Relaxed structures: GeSi5

In GeSi5, one Si atom in 30 (site 1 of 10) was replaced by P or As. All runs used one cell of 36 atoms, in which the atoms and the lattice relaxed.

P substituting for Si (site 1 of 10) in GeSi5 (Cm), 1 in 30, relaxed in r2SCAN (VASP):
36
Lattice="5.3481 -5.841 -0.0466 5.3481 5.841 -0.0466 -0.1107 0 12.6358" pbc="T T T"
Ge 8.114 0 0.621
Ge 2.766 -1.956 0.664
Ge 2.766 1.956 0.664
Si 5.092 -1.945 1.078
Si 10.441 0 1.058
Si 5.092 1.945 1.078
Si 6.101 -3.887 1.931
Si 6.092 0 1.922
Si 6.101 3.887 1.931
Si 6.048 -3.888 4.277
Si 6.05 0 4.262
Si 6.048 3.888 4.277
Ge 10.299 0 5.03
Ge 4.959 -1.938 5.121
Ge 4.959 1.938 5.121
Si 7.995 0 5.593
Si 2.645 -1.971 5.671
Si 2.645 1.971 5.671
Si 7.884 -1.925 6.983
P 2.519 0 6.959
Si 7.884 1.925 6.983
Si 0.258 0 7.449
Si 5.586 -1.944 7.456
Si 5.586 1.944 7.456
Si 4.504 0 8.245
Si 4.568 -3.9 8.277
Si 4.568 3.9 8.277
Si 4.507 -3.901 10.622
Si 4.465 0 10.604
Si 4.507 3.901 10.622
Si 5.553 -1.943 11.406
Si 5.553 1.943 11.406
Si 0.206 0 11.485
Si 7.844 -1.941 11.832
Si 7.844 1.941 11.832
Si 2.489 0 11.901

P substituting for Si (site 1 of 10) in GeSi5 (Cm), 1 in 30, relaxed in PBEsol (GPAW):
36
Lattice="5.3511 -5.8504 -0.051 5.3511 5.8504 -0.051 -0.1212 0 12.6318" pbc="T T T"
Ge 8.118 0 0.611
Ge 2.766 -1.96 0.658
Ge 2.766 1.96 0.658
Si 10.452 0 1.05
Si 5.101 -1.949 1.068
Si 5.101 1.949 1.068
Si 6.104 -3.892 1.923
Si 6.093 0 1.911
Si 6.104 3.892 1.923
Si 6.046 -3.893 4.27
Si 6.045 0 4.253
Si 6.046 3.893 4.27
Ge 10.292 0 5.012
Ge 4.954 -1.94 5.119
Ge 4.954 1.94 5.119
Si 7.983 0 5.59
Si 2.632 -1.974 5.677
Si 2.632 1.974 5.677
Si 7.886 -1.926 6.981
P 2.515 0 6.955
Si 7.886 1.926 6.981
Si 0.249 0 7.446
Si 5.585 -1.946 7.459
Si 5.585 1.946 7.459
Si 4.498 0 8.238
Si 4.569 -3.908 8.272
Si 4.569 3.908 8.272
Si 4.502 -3.908 10.618
Si 4.458 0 10.598
Si 4.502 3.908 10.618
Si 5.548 -1.945 11.389
Si 5.548 1.945 11.389
Si 0.199 0 11.48
Si 7.842 -1.944 11.817
Si 7.842 1.944 11.817
Si 2.484 0 11.893

As substituting for Si (site 1 of 10) in GeSi5 (Cm), 1 in 30, relaxed in r2SCAN (VASP):
36
Lattice="5.3727 -5.8475 -0.0353 5.3727 5.8475 -0.0353 -0.0842 0 12.6563" pbc="T T T"
Ge 8.155 0 0.641
Ge 2.783 -1.953 0.675
Ge 2.783 1.953 0.675
Si 5.117 -1.948 1.098
Si 10.488 0 1.07
Si 5.117 1.948 1.098
Si 6.128 -3.896 1.941
Si 6.125 0 1.939
Si 6.128 3.896 1.941
Si 6.084 -3.895 4.286
Si 6.09 0 4.281
Si 6.084 3.895 4.286
Ge 5 -1.943 5.132
Ge 10.351 0 5.064
Ge 5 1.943 5.132
Si 2.677 -2.024 5.63
Si 8.036 0 5.621
Si 2.677 2.024 5.63
Si 7.926 -1.936 7.003
As 2.549 0 7.009
Si 7.926 1.936 7.003
Si 5.629 -1.959 7.471
Si 0.191 0 7.48
Si 5.629 1.959 7.471
Si 4.57 -3.89 8.307
Si 4.629 0 8.311
Si 4.57 3.89 8.307
Si 4.55 -3.9 10.655
Si 4.54 0 10.659
Si 4.55 3.9 10.655
Si 5.614 -1.951 11.451
Si 0.24 0 11.493
Si 5.614 1.951 11.451
Si 7.91 -1.947 11.878
Si 2.532 0 11.922
Si 7.91 1.947 11.878

As substituting for Si (site 1 of 10) in GeSi5 (Cm), 1 in 30, relaxed in PBEsol (GPAW):
36
Lattice="5.3761 -5.8567 -0.0393 5.3761 5.8567 -0.0393 -0.0936 0 12.6542" pbc="T T T"
Ge 8.158 0 0.631
Ge 2.782 -1.957 0.67
Ge 2.782 1.957 0.67
Si 5.124 -1.952 1.09
Si 10.5 0 1.061
Si 5.124 1.952 1.09
Si 6.13 -3.902 1.933
Si 6.127 0 1.93
Si 6.13 3.902 1.933
Si 6.083 -3.9 4.28
Si 6.089 0 4.274
Si 6.083 3.9 4.28
Ge 4.998 -1.946 5.13
Ge 10.347 0 5.05
Ge 4.998 1.946 5.13
Si 2.667 -2.028 5.634
Si 8.027 0 5.621
Si 2.667 2.028 5.634
Si 7.929 -1.938 7.002
As 2.548 0 7.005
Si 7.929 1.938 7.002
Si 5.629 -1.962 7.473
Si 0.184 0 7.479
Si 5.629 1.962 7.473
Si 4.571 -3.896 8.304
Si 4.627 0 8.306
Si 4.571 3.896 8.304
Si 4.545 -3.907 10.653
Si 4.533 0 10.657
Si 4.545 3.907 10.653
Si 5.61 -1.954 11.439
Si 5.61 1.954 11.439
Si 0.232 0 11.487
Si 7.908 -1.95 11.866
Si 2.527 0 11.915
Si 7.908 1.95 11.866
